Monoclinic Sn3CdSe4 from first principles

Sn3CdSe4 was built from Sn3GeO4 (Cm; itself made from SnO by substitution) by replacing Ge by Cd, then replacing O by Se.

Structure relaxed by rev-vdW-DF2 in the program VASP.

Computing times, on virtual CPUs of a shared server
Method | k-points | One run
rev-vdW-DF2 (VASP) | 8×8×1 | 3 min on 16 CPUs
One run is the wall time to compute the 16-atom cell from scratch, at fixed geometry with those k-points, plus any analysis of its bands, orbitals and charges, which differs between methods.

The cell's proportions changed by 29% as it relaxed. A machine-learned potential finds that this structure, once disturbed, distorts and gains at least 30 meV per atom. The density of states is a broadened average over interpolated bands, and can be 20% or more from the value at the Fermi level itself.

data_Sn3CdSe4
_symmetry_space_group_name_H-M 'C2/m'
_symmetry_Int_Tables_number 12
_cell_length_a 5.967
_cell_length_b 5.915
_cell_length_c 24.23
_cell_angle_alpha 90
_cell_angle_beta 95.79
_cell_angle_gamma 90
loop_
_atom_site_label
_atom_site_fract_x
_atom_site_fract_y
_atom_site_fract_z
Se1 0.1191 0 0.8026
Se2 0.2251 0 0.4462
Se3 0.4164 0 0.2945
Se4 0.7752 0 0.0603
Cd1 0.2512 0 0.0516
Sn1 0.408 0 0.1801
Sn2 0.2837 0 0.5614
Sn3 0.0505 0 0.689

Method | Formation energy (eV/atom) | Volume per atom (Å³) | Density of states within 0.4 eV of E_F (states/eV per atom)
rev-vdW-DF2 | −0.428 | 26.59 | 0.08

It has no band gap in rev-vdW-DF2.